Crystal record: Li3TiCo8Si4 (Pm-3m)

Li3TiCo8Si4 was derived from TiCo2Si (Fm-3m) by replacing 75% of the Ti by Li in an ordered pattern.

Structure relaxed by PBEsol in the program VASP. Also run on that structure: r2SCAN (VASP). Relaxed separately: the machine-learned potential PET-OMat-S.

Computing times, on virtual CPUs of a shared Intel Xeon server
Method | k-points | One run
PBEsol (VASP) | 6×6×6 | 2.1 min on 1 CPU
r2SCAN (VASP) | 6×6×6 | 10 min on 1 CPU
PET-OMat-S | n/a | under 1 s on 1 CPU
One run is the wall time to compute the 16-atom cell from scratch, at fixed geometry with those k-points, plus any analysis of its bands, orbitals and charges, which differs between methods.

In a related crystal, the density of states within 0.4 eV of E_F still moved on a denser k-mesh. The properties listed below are for a state with no moment on Co. The density of states is a broadened average over interpolated bands, and can be 20% or more from the value at the Fermi level itself.

The crystal is cubic (Pm-3m). Its primitive cell in fractional coordinates:
a, b, c = 5.469, 5.469, 5.469 Å; α, β, γ = 90°, 90°, 90°
Si 0.5 0.5 0.5
Si 0.5 0 0
Si 0 0.5 0
Si 0 0 0.5
Li 0 0 0
Li 0 0.5 0.5
Li 0.5 0 0.5
Ti 0.5 0.5 0
Co 0.2476 0.2476 0.2524
Co 0.2476 0.7524 0.7476
Co 0.7524 0.2476 0.7476
Co 0.7524 0.7524 0.2524
Co 0.7524 0.7524 0.7476
Co 0.7524 0.2476 0.2524
Co 0.2476 0.7524 0.2524
Co 0.2476 0.2476 0.7476

Method | Formation energy (eV/atom) | Volume per atom (Å³) | Bulk modulus (GPa) | Density of states within 0.4 eV of E_F (states/eV per atom)
PBEsol | −0.569 | 10.22 | n/a | 0.37
PET-OMat-S | −0.507 | 10.59 | 179 | n/a
r2SCAN | n/a | n/a | n/a | 0.29

It has no band gap in PBEsol, and the states at the Fermi level are mainly Co d.

At 0 K, PET-OMat-S finds no imaginary vibration at the zone centre. Its PBEsol energy of mixing from TiCo2Si and LiCo2Si in the Fm-3m structure is −37 meV/atom.